Relaxed structures: CaCu2AlS4

In CaCu2AlS4, one Al atom in 4 was replaced by Ga, Ge or Cd. All runs used one cell of 32 atoms, in which the atoms and the lattice relaxed.

CaCu2AlS4 (I-42m), relaxed in PBEsol:
{"group": "I-42m", "cell": {"a": 6.277, "c": 7.363}, "sites": [["Al", "2b", 0, 0, 0.5], ["Ca", "2a", 0, 0, 0], ["Cu", "4d", 0, 0.5, 0.25], ["S", "8i", 0.2077, 0.2077, 0.325]]}

CaCu2AlS4 (I-42m), relaxed in r2SCAN+D3(BJ)-ATM:
{"group": "I-42m", "cell": {"a": 6.304, "c": 7.427}, "sites": [["Al", "2b", 0, 0, 0.5], ["Ca", "2a", 0, 0, 0], ["Cu", "4d", 0, 0.5, 0.25], ["S", "8i", 0.2064, 0.2064, 0.3283]]}

Ga substituting for Al in CaCu2AlS4 (I-42m), 1 in 4, relaxed in r2SCAN:
{"group": "I-4m2", "cell": {"a": 8.932, "c": 15.077}, "sites": [["Al", "2b", 0, 0, 0.5], ["Al", "2c", 0, 0.5, 0.25], ["Al", "2d", 0, 0.5, 0.75], ["Ca", "4e", 0, 0, 0.2497], ["Ca", "4f", 0, 0.5, 0.5004], ["Cu", "16j", 0.2497, 0.2497, 0.3746], ["Ga", "2a", 0, 0, 0], ["S", "8i", 0, 0.2064, 0.5849], ["S", "8i", 0, 0.208, 0.086], ["S", "8i", 0, 0.2936, 0.835], ["S", "8i", 0, 0.2937, 0.3349]]}

Ga substituting for Al in CaCu2AlS4 (I-42m), 1 in 4, relaxed in PBEsol:
{"group": "I-4m2", "cell": {"a": 8.88, "c": 14.73}, "sites": [["Al", "2b", 0, 0, 0.5], ["Al", "2c", 0, 0.5, 0.25], ["Al", "2d", 0, 0.5, 0.75], ["Ca", "4e", 0, 0, 0.25], ["Ca", "4f", 0, 0.5, 0.5002], ["Cu", "16j", 0.2497, 0.2498, 0.6257], ["Ga", "2a", 0, 0, 0], ["S", "8i", 0, 0.2076, 0.5876], ["S", "8i", 0, 0.2091, 0.0885], ["S", "8i", 0, 0.2924, 0.8376], ["S", "8i", 0, 0.2927, 0.3377]]}

Ga substituting for Al in CaCu2AlS4 (I-42m), 1 in 4, relaxed in r2SCAN+D3(BJ)-ATM:
{"group": "I-4m2", "cell": {"a": 8.922, "c": 14.843}, "sites": [["Al", "2b", 0, 0, 0.5], ["Al", "2c", 0, 0.5, 0.25], ["Al", "2d", 0, 0.5, 0.75], ["Ca", "4e", 0, 0, 0.2498], ["Ca", "4f", 0, 0.5, 0.5004], ["Cu", "16j", 0.2498, 0.2498, 0.6254], ["Ga", "2a", 0, 0, 0], ["S", "8i", 0, 0.2062, 0.586], ["S", "8i", 0, 0.2079, 0.0871], ["S", "8i", 0, 0.2937, 0.8361], ["S", "8i", 0, 0.2939, 0.336]]}

Ge substituting for Al in CaCu2AlS4 (I-42m), 1 in 4, relaxed in r2SCAN:
{"group": "I-4m2", "cell": {"a": 8.91, "c": 15.262}, "sites": [["Al", "2b", 0, 0, 0.5], ["Al", "2c", 0, 0.5, 0.25], ["Al", "2d", 0, 0.5, 0.75], ["Ca", "4e", 0, 0, 0.2559], ["Ca", "4f", 0, 0.5, 0.5049], ["Cu", "16j", 0.2489, 0.2499, 0.626], ["Ge", "2a", 0, 0, 0], ["S", "8i", 0, 0.2058, 0.0827], ["S", "8i", 0, 0.2067, 0.5834], ["S", "8i", 0, 0.2916, 0.8323], ["S", "8i", 0, 0.2956, 0.3349]]}

Ge substituting for Al in CaCu2AlS4 (I-42m), 1 in 4, relaxed in PBEsol:
{"group": "I-4m2", "cell": {"a": 8.871, "c": 14.845}, "sites": [["Al", "2b", 0, 0, 0.5], ["Al", "2c", 0, 0.5, 0.25], ["Al", "2d", 0, 0.5, 0.75], ["Ca", "4e", 0, 0, 0.2547], ["Ca", "4f", 0, 0.5, 0.5042], ["Cu", "16j", 0.2491, 0.2498, 0.6257], ["Ge", "2a", 0, 0, 0], ["S", "8i", 0, 0.2067, 0.0862], ["S", "8i", 0, 0.2078, 0.5862], ["S", "8i", 0, 0.291, 0.8354], ["S", "8i", 0, 0.2946, 0.3377]]}

Ge substituting for Al in CaCu2AlS4 (I-42m), 1 in 4, relaxed in r2SCAN+D3(BJ)-ATM:
{"group": "I-4m2", "cell": {"a": 8.908, "c": 14.981}, "sites": [["Al", "2b", 0, 0, 0.5], ["Al", "2c", 0, 0.5, 0.25], ["Al", "2d", 0, 0.5, 0.75], ["Ca", "4e", 0, 0, 0.2551], ["Ca", "4f", 0, 0.5, 0.5043], ["Cu", "16j", 0.2488, 0.2498, 0.626], ["Ge", "2a", 0, 0, 0], ["S", "8i", 0, 0.2053, 0.0842], ["S", "8i", 0, 0.2066, 0.5845], ["S", "8i", 0, 0.2922, 0.8338], ["S", "8i", 0, 0.2957, 0.336]]}

Cd substituting for Al in CaCu2AlS4 (I-42m), 1 in 4, relaxed in r2SCAN:
{"group": "I-4m2", "cell": {"a": 8.979, "c": 15.081}, "sites": [["Al", "2b", 0, 0, 0.5], ["Al", "2c", 0, 0.5, 0.25], ["Al", "2d", 0, 0.5, 0.75], ["Ca", "4e", 0, 0, 0.2464], ["Ca", "4f", 0, 0.5, 0.0054], ["Cd", "2a", 0, 0, 0], ["Cu", "16j", 0.2469, 0.2481, 0.6297], ["S", "8i", 0, 0.2065, 0.585], ["S", "8i", 0, 0.2197, 0.1], ["S", "8i", 0, 0.2924, 0.336], ["S", "8i", 0, 0.2952, 0.8366]]}

Cd substituting for Al in CaCu2AlS4 (I-42m), 1 in 4, relaxed in PBEsol:
{"group": "I-4m2", "cell": {"a": 8.922, "c": 14.726}, "sites": [["Al", "2b", 0, 0, 0.5], ["Al", "2c", 0, 0.5, 0.25], ["Al", "2d", 0, 0.5, 0.75], ["Ca", "4e", 0, 0, 0.248], ["Ca", "4f", 0, 0.5, 0.0042], ["Cd", "2a", 0, 0, 0], ["Cu", "16j", 0.2467, 0.2487, 0.6314], ["S", "8i", 0, 0.2075, 0.5879], ["S", "8i", 0, 0.2204, 0.1023], ["S", "8i", 0, 0.2926, 0.3399], ["S", "8i", 0, 0.2938, 0.8387]]}

Cd substituting for Al in CaCu2AlS4 (I-42m), 1 in 4, relaxed in r2SCAN+D3(BJ)-ATM:
{"group": "I-4m2", "cell": {"a": 8.966, "c": 14.854}, "sites": [["Al", "2b", 0, 0, 0.5], ["Al", "2c", 0, 0.5, 0.25], ["Al", "2d", 0, 0.5, 0.75], ["Ca", "4e", 0, 0, 0.2474], ["Ca", "4f", 0, 0.5, 0.0044], ["Cd", "2a", 0, 0, 0], ["Cu", "16j", 0.2472, 0.2483, 0.6299], ["S", "8i", 0, 0.206, 0.5863], ["S", "8i", 0, 0.2199, 0.1007], ["S", "8i", 0, 0.293, 0.3375], ["S", "8i", 0, 0.2951, 0.8375]]}
